Relaxed structures: ScAgSe2

In ScAgSe2, one Sc atom in 9 was replaced by Ti, In or Hf. All runs used one cell of 36 atoms, in which the atoms and the lattice relaxed.

Ti substituting for Sc in ScAgSe2 (P-3m1), 1 in 9, spin-polarized, relaxed in r2SCAN (VASP):
{"group": "R-3m", "cell": {"a": 11.655, "c": 19.873}, "sites": [["Ag", "3a", 0, 0, 0], ["Ag", "6c", 0, 0, 0.3331], ["Ag", "18f", 0, 0.3354, 0], ["Sc", "6c", 0, 0, 0.1667], ["Sc", "18g", 0, 0.3322, 0.5], ["Se", "18h", 0.1089, 0.2177, 0.4237], ["Se", "18h", 0.1108, 0.5554, 0.7559], ["Se", "18h", 0.1109, 0.5555, 0.4223], ["Ti", "3b", 0, 0, 0.5]]}

Ti substituting for Sc in ScAgSe2 (P-3m1), 1 in 9, spin-polarized, relaxed in PBEsol (VASP):
{"group": "R-3m", "cell": {"a": 11.498, "c": 19.426}, "sites": [["Ag", "3a", 0, 0, 0], ["Ag", "6c", 0, 0, 0.3324], ["Ag", "18f", 0, 0.3356, 0], ["Sc", "6c", 0, 0, 0.1666], ["Sc", "18g", 0, 0.3323, 0.5], ["Se", "18h", 0.1081, 0.2163, 0.4222], ["Se", "18h", 0.1106, 0.5553, 0.4202], ["Se", "18h", 0.1107, 0.5553, 0.7539], ["Ti", "3b", 0, 0, 0.5]]}

In substituting for Sc in ScAgSe2 (P-3m1), 1 in 9, relaxed in r2SCAN (VASP):
{"group": "R-3m", "cell": {"a": 11.728, "c": 19.925}, "sites": [["Ag", "3a", 0, 0, 0], ["Ag", "6c", 0, 0, 0.3309], ["Ag", "18f", 0, 0.3325, 0], ["In", "3b", 0, 0, 0.5], ["Sc", "6c", 0, 0, 0.1662], ["Sc", "18g", 0, 0.3346, 0.5], ["Se", "18h", 0.1081, 0.5541, 0.0882], ["Se", "18h", 0.111, 0.5555, 0.4229], ["Se", "18h", 0.111, 0.2219, 0.0894]]}

In substituting for Sc in ScAgSe2 (P-3m1), 1 in 9, relaxed in PBEsol (VASP):
{"group": "R-3m", "cell": {"a": 11.612, "c": 19.421}, "sites": [["Ag", "3a", 0, 0, 0], ["Ag", "6c", 0, 0, 0.3315], ["Ag", "18f", 0, 0.3319, 0], ["In", "3b", 0, 0, 0.5], ["Sc", "6c", 0, 0, 0.1662], ["Sc", "18g", 0, 0.3352, 0.5], ["Se", "18h", 0.1071, 0.5536, 0.086], ["Se", "18h", 0.1108, 0.2217, 0.0876], ["Se", "18h", 0.111, 0.5555, 0.4209]]}

Hf substituting for Sc in ScAgSe2 (P-3m1), 1 in 9, relaxed in r2SCAN (VASP):
{"group": "R-3m", "cell": {"a": 11.661, "c": 19.951}, "sites": [["Ag", "3a", 0, 0, 0], ["Ag", "6c", 0, 0, 0.3316], ["Ag", "18f", 0, 0.329, 0], ["Hf", "3b", 0, 0, 0.5], ["Sc", "6c", 0, 0, 0.1673], ["Sc", "18g", 0, 0.334, 0.5], ["Se", "18h", 0.1097, 0.2194, 0.4228], ["Se", "18h", 0.1104, 0.5552, 0.4218], ["Se", "18h", 0.1109, 0.2218, 0.0898]]}

Hf substituting for Sc in ScAgSe2 (P-3m1), 1 in 9, relaxed in PBEsol (VASP):
{"group": "R-3m", "cell": {"a": 11.525, "c": 19.472}, "sites": [["Ag", "3a", 0, 0, 0], ["Ag", "6c", 0, 0, 0.3321], ["Ag", "18f", 0, 0.3302, 0], ["Hf", "3b", 0, 0, 0.5], ["Sc", "6c", 0, 0, 0.1672], ["Sc", "18g", 0, 0.3338, 0.5], ["Se", "18h", 0.1102, 0.2203, 0.4207], ["Se", "18h", 0.1105, 0.5552, 0.42], ["Se", "18h", 0.1109, 0.2219, 0.0879]]}
